Relaxed structures: Ag3Al4

Films of Ag3Al4 were cut with (0001) or (10-11) faces. Each has the bulk's composition, and bare surfaces. Indices refer to the conventional cell of the ordered crystal (R-3m). On the cubic axes of the simpler crystal in which Al and Ag aren't told apart, (0001) is of the type {111} and (10-11) is of the type {955}. The in-plane lattice was held at the bulk's, and all atoms relaxed.

The (0001) surface of Ag3Al4 (R-3m), 15.2 Å film, relaxed in r2SCAN (VASP):
7
Lattice="2.9408 0 0 -1.4704 2.5468 0 0 0 25.9215" pbc="T T F"
Ag 1.47 0.849 6.376
Al 0 1.698 8.51
Al 0 0 10.752
Ag 1.47 0.849 12.961
Al 0 1.698 15.169
Al 0 0 17.412
Ag 1.47 0.849 19.545

The (0001) surface of Ag3Al4 (R-3m), 15.2 Å film, relaxed in PBEsol (VASP):
7
Lattice="2.9403 0 0 -1.4702 2.5464 0 0 0 25.9215" pbc="T T F"
Ag 1.47 0.849 6.414
Al 0 1.698 8.518
Al 0 0 10.78
Ag 1.47 0.849 12.961
Al 0 1.698 15.142
Al 0 0 17.404
Ag 1.47 0.849 19.507

The (10-11) surface of Ag3Al4 (R-3m), 7.6 Å film, relaxed in r2SCAN (VASP):
21
Lattice="15.4818 0.0138 0 -0.2819 2.9272 0 0 0 20.2647" pbc="T T F"
Al 10.389 2.478 6.801
Ag 8.41 0.81 7.126
Al 1.827 0.176 7.204
Ag 15.011 1.446 7.532
Ag 6.033 2.058 8.003
Al 12.724 2.703 8.127
Al 4.076 0.392 8.598
Al 10.696 1.03 9.173
Al 1.746 1.645 9.631
Ag 8.396 2.286 9.662
Ag 14.915 2.914 10.132
Ag 6.235 0.6 10.603
Al 12.885 1.241 10.633
Al 3.935 1.856 11.092
Al 10.555 2.494 11.666
Al 1.907 0.184 12.138
Ag 8.598 0.828 12.261
Ag 15.102 1.454 12.732
Ag 6.221 2.076 13.139
Al 12.804 2.71 13.06
Al 4.242 0.409 13.463

The (10-11) surface of Ag3Al4 (R-3m), 7.6 Å film, relaxed in PBEsol (VASP):
21
Lattice="15.3338 -0.0003 0 -0.2819 2.9268 0 0 0 20.2647" pbc="T T F"
Al 10.358 2.475 6.727
Al 1.876 0.181 7.142
Ag 8.426 0.811 7.239
Ag 14.945 1.439 7.589
Ag 6.043 2.059 8.015
Al 12.66 2.696 8.11
Al 4.096 0.394 8.586
Al 10.599 1.021 9.147
Al 1.735 1.644 9.607
Ag 8.334 2.28 9.73
Ag 14.77 2.899 10.132
Ag 6.154 0.593 10.534
Al 12.754 1.228 10.658
Al 3.889 1.851 11.118
Al 10.392 2.478 11.679
Al 1.828 0.176 12.155
Ag 8.445 0.813 12.25
Ag 14.877 1.433 12.676
Ag 6.062 2.061 13.026
Al 12.612 2.692 13.123
Al 4.13 0.398 13.538
